Relaxed structures: IrRhPt10

Hydrostatic pressure was applied to IrRhPt10. The atoms and the lattice relaxed at each pressure.

IrRhPt10 (I4/mmm), relaxed in optB86b-vdW (VASP):
{"group": "I4/mmm", "cell": {"a": 3.927, "c": 23.616}, "sites": [["Ir", "2a", 0, 0, 0], ["Pt", "4d", 0, 0.5, 0.25], ["Pt", "4e", 0, 0, 0.165], ["Pt", "4e", 0, 0, 0.3348], ["Pt", "8g", 0, 0.5, 0.0803], ["Rh", "2b", 0, 0, 0.5]]}

IrRhPt10 (I4/mmm), relaxed in SG4 (VASP):
{"group": "I4/mmm", "cell": {"a": 3.891, "c": 23.402}, "sites": [["Ir", "2a", 0, 0, 0], ["Pt", "4d", 0, 0.5, 0.25], ["Pt", "4e", 0, 0, 0.1651], ["Pt", "4e", 0, 0, 0.3347], ["Pt", "8g", 0, 0.5, 0.0805], ["Rh", "2b", 0, 0, 0.5]]}

IrRhPt10 (I4/mmm), relaxed in r2SCAN+SOC (our DFT code):
{"group": "I4/mmm", "cell": {"a": 3.917, "c": 23.591}, "sites": [["Ir", "2a", 0, 0, 0], ["Pt", "4d", 0, 0.5, 0.25], ["Pt", "4e", 0, 0, 0.1651], ["Pt", "4e", 0, 0, 0.3348], ["Pt", "8g", 0, 0.5, 0.0802], ["Rh", "2b", 0, 0, 0.5]]}

IrRhPt10 (I4/mmm), relaxed in HSEsol (our DFT code):
{"group": "I4/mmm", "cell": {"a": 3.869, "c": 23.352}, "sites": [["Ir", "2a", 0, 0, 0], ["Pt", "4d", 0, 0.5, 0.25], ["Pt", "4e", 0, 0, 0.1645], ["Pt", "4e", 0, 0, 0.3352], ["Pt", "8g", 0, 0.5, 0.0797], ["Rh", "2b", 0, 0, 0.5]]}

IrRhPt10 (I4/mmm), at 1.5 GPa, relaxed in r2SCAN (our DFT code):
{"group": "I4/mmm", "cell": {"a": 3.91, "c": 23.527}, "sites": [["Ir", "2a", 0, 0, 0], ["Pt", "4d", 0, 0.5, 0.25], ["Pt", "4e", 0, 0, 0.1649], ["Pt", "4e", 0, 0, 0.3348], ["Pt", "8g", 0, 0.5, 0.0802], ["Rh", "2b", 0, 0, 0.5]]}

IrRhPt10 (I4/mmm), at 1.5 GPa, relaxed in PBEsol (our DFT code):
{"group": "I4/mmm", "cell": {"a": 3.889, "c": 23.399}, "sites": [["Ir", "2a", 0, 0, 0], ["Pt", "4d", 0, 0.5, 0.25], ["Pt", "4e", 0, 0, 0.1651], ["Pt", "4e", 0, 0, 0.3347], ["Pt", "8g", 0, 0.5, 0.0804], ["Rh", "2b", 0, 0, 0.5]]}

IrRhPt10 (I4/mmm), at 1.5 GPa, relaxed in SG4 (VASP):
{"group": "I4/mmm", "cell": {"a": 3.885, "c": 23.363}, "sites": [["Ir", "2a", 0, 0, 0], ["Pt", "4d", 0, 0.5, 0.25], ["Pt", "4e", 0, 0, 0.1651], ["Pt", "4e", 0, 0, 0.3347], ["Pt", "8g", 0, 0.5, 0.0805], ["Rh", "2b", 0, 0, 0.5]]}

IrRhPt10 (I4/mmm), at 1.5 GPa, relaxed in r2SCAN+SOC (our DFT code):
{"group": "I4/mmm", "cell": {"a": 3.91, "c": 23.549}, "sites": [["Ir", "2a", 0, 0, 0], ["Pt", "4d", 0, 0.5, 0.25], ["Pt", "4e", 0, 0, 0.1651], ["Pt", "4e", 0, 0, 0.3347], ["Pt", "8g", 0, 0.5, 0.0803], ["Rh", "2b", 0, 0, 0.5]]}

IrRhPt10 (I4/mmm), at 1.5 GPa, relaxed in HSE06 (our DFT code):
{"group": "I4/mmm", "cell": {"a": 3.891, "c": 23.499}, "sites": [["Ir", "2a", 0, 0, 0], ["Pt", "4d", 0, 0.5, 0.25], ["Pt", "4e", 0, 0, 0.1644], ["Pt", "4e", 0, 0, 0.3352], ["Pt", "8g", 0, 0.5, 0.0796], ["Rh", "2b", 0, 0, 0.5]]}

IrRhPt10 (I4/mmm), at 1.5 GPa, relaxed in HSEsol (our DFT code):
{"group": "I4/mmm", "cell": {"a": 3.863, "c": 23.319}, "sites": [["Ir", "2a", 0, 0, 0], ["Pt", "4d", 0, 0.5, 0.25], ["Pt", "4e", 0, 0, 0.1645], ["Pt", "4e", 0, 0, 0.3352], ["Pt", "8g", 0, 0.5, 0.0798], ["Rh", "2b", 0, 0, 0.5]]}

IrRhPt10 (I4/mmm), at 3 GPa, relaxed in r2SCAN (our DFT code):
{"group": "I4/mmm", "cell": {"a": 3.903, "c": 23.486}, "sites": [["Ir", "2a", 0, 0, 0], ["Pt", "4d", 0, 0.5, 0.25], ["Pt", "4e", 0, 0, 0.165], ["Pt", "4e", 0, 0, 0.3348], ["Pt", "8g", 0, 0.5, 0.0802], ["Rh", "2b", 0, 0, 0.5]]}

IrRhPt10 (I4/mmm), at 3 GPa, relaxed in PBEsol (our DFT code):
{"group": "I4/mmm", "cell": {"a": 3.883, "c": 23.355}, "sites": [["Ir", "2a", 0, 0, 0], ["Pt", "4d", 0, 0.5, 0.25], ["Pt", "4e", 0, 0, 0.1651], ["Pt", "4e", 0, 0, 0.3347], ["Pt", "8g", 0, 0.5, 0.0804], ["Rh", "2b", 0, 0, 0.5]]}

IrRhPt10 (I4/mmm), at 3 GPa, relaxed in SG4 (VASP):
{"group": "I4/mmm", "cell": {"a": 3.878, "c": 23.326}, "sites": [["Ir", "2a", 0, 0, 0], ["Pt", "4d", 0, 0.5, 0.25], ["Pt", "4e", 0, 0, 0.1651], ["Pt", "4e", 0, 0, 0.3347], ["Pt", "8g", 0, 0.5, 0.0805], ["Rh", "2b", 0, 0, 0.5]]}

IrRhPt10 (I4/mmm), at 3 GPa, relaxed in r2SCAN+SOC (our DFT code):
{"group": "I4/mmm", "cell": {"a": 3.903, "c": 23.507}, "sites": [["Ir", "2a", 0, 0, 0], ["Pt", "4d", 0, 0.5, 0.25], ["Pt", "4e", 0, 0, 0.1652], ["Pt", "4e", 0, 0, 0.3347], ["Pt", "8g", 0, 0.5, 0.0803], ["Rh", "2b", 0, 0, 0.5]]}

IrRhPt10 (I4/mmm), at 3 GPa, relaxed in HSE06 (our DFT code):
{"group": "I4/mmm", "cell": {"a": 3.885, "c": 23.456}, "sites": [["Ir", "2a", 0, 0, 0], ["Pt", "4d", 0, 0.5, 0.25], ["Pt", "4e", 0, 0, 0.1645], ["Pt", "4e", 0, 0, 0.3352], ["Pt", "8g", 0, 0.5, 0.0797], ["Rh", "2b", 0, 0, 0.5]]}

IrRhPt10 (I4/mmm), at 3 GPa, relaxed in HSEsol (our DFT code):
{"group": "I4/mmm", "cell": {"a": 3.857, "c": 23.279}, "sites": [["Ir", "2a", 0, 0, 0], ["Pt", "4d", 0, 0.5, 0.25], ["Pt", "4e", 0, 0, 0.1646], ["Pt", "4e", 0, 0, 0.3352], ["Pt", "8g", 0, 0.5, 0.0798], ["Rh", "2b", 0, 0, 0.5]]}

IrRhPt10 (I4/mmm), at 4.5 GPa, relaxed in r2SCAN (our DFT code):
{"group": "I4/mmm", "cell": {"a": 3.897, "c": 23.446}, "sites": [["Ir", "2a", 0, 0, 0], ["Pt", "4d", 0, 0.5, 0.25], ["Pt", "4e", 0, 0, 0.165], ["Pt", "4e", 0, 0, 0.3348], ["Pt", "8g", 0, 0.5, 0.0802], ["Rh", "2b", 0, 0, 0.5]]}

IrRhPt10 (I4/mmm), at 4.5 GPa, relaxed in PBEsol (our DFT code):
{"group": "I4/mmm", "cell": {"a": 3.877, "c": 23.317}, "sites": [["Ir", "2a", 0, 0, 0], ["Pt", "4d", 0, 0.5, 0.25], ["Pt", "4e", 0, 0, 0.1651], ["Pt", "4e", 0, 0, 0.3347], ["Pt", "8g", 0, 0.5, 0.0804], ["Rh", "2b", 0, 0, 0.5]]}

IrRhPt10 (I4/mmm), at 4.5 GPa, relaxed in optB86b-vdW (VASP):
{"group": "I4/mmm", "cell": {"a": 3.906, "c": 23.49}, "sites": [["Ir", "2a", 0, 0, 0], ["Pt", "4d", 0, 0.5, 0.25], ["Pt", "4e", 0, 0, 0.1651], ["Pt", "4e", 0, 0, 0.3347], ["Pt", "8g", 0, 0.5, 0.0804], ["Rh", "2b", 0, 0, 0.5]]}

IrRhPt10 (I4/mmm), at 4.5 GPa, relaxed in SG4 (VASP):
{"group": "I4/mmm", "cell": {"a": 3.872, "c": 23.29}, "sites": [["Ir", "2a", 0, 0, 0], ["Pt", "4d", 0, 0.5, 0.25], ["Pt", "4e", 0, 0, 0.1652], ["Pt", "4e", 0, 0, 0.3347], ["Pt", "8g", 0, 0.5, 0.0805], ["Rh", "2b", 0, 0, 0.5]]}

IrRhPt10 (I4/mmm), at 4.5 GPa, relaxed in r2SCAN+SOC (our DFT code):
{"group": "I4/mmm", "cell": {"a": 3.897, "c": 23.466}, "sites": [["Ir", "2a", 0, 0, 0], ["Pt", "4d", 0, 0.5, 0.25], ["Pt", "4e", 0, 0, 0.1652], ["Pt", "4e", 0, 0, 0.3347], ["Pt", "8g", 0, 0.5, 0.0803], ["Rh", "2b", 0, 0, 0.5]]}

IrRhPt10 (I4/mmm), at 4.5 GPa, relaxed in HSE06 (our DFT code):
{"group": "I4/mmm", "cell": {"a": 3.878, "c": 23.416}, "sites": [["Ir", "2a", 0, 0, 0], ["Pt", "4d", 0, 0.5, 0.25], ["Pt", "4e", 0, 0, 0.1645], ["Pt", "4e", 0, 0, 0.3352], ["Pt", "8g", 0, 0.5, 0.0797], ["Rh", "2b", 0, 0, 0.5]]}

IrRhPt10 (I4/mmm), at 4.5 GPa, relaxed in HSEsol (our DFT code):
{"group": "I4/mmm", "cell": {"a": 3.852, "c": 23.243}, "sites": [["Ir", "2a", 0, 0, 0], ["Pt", "4d", 0, 0.5, 0.25], ["Pt", "4e", 0, 0, 0.1646], ["Pt", "4e", 0, 0, 0.3351], ["Pt", "8g", 0, 0.5, 0.0799], ["Rh", "2b", 0, 0, 0.5]]}
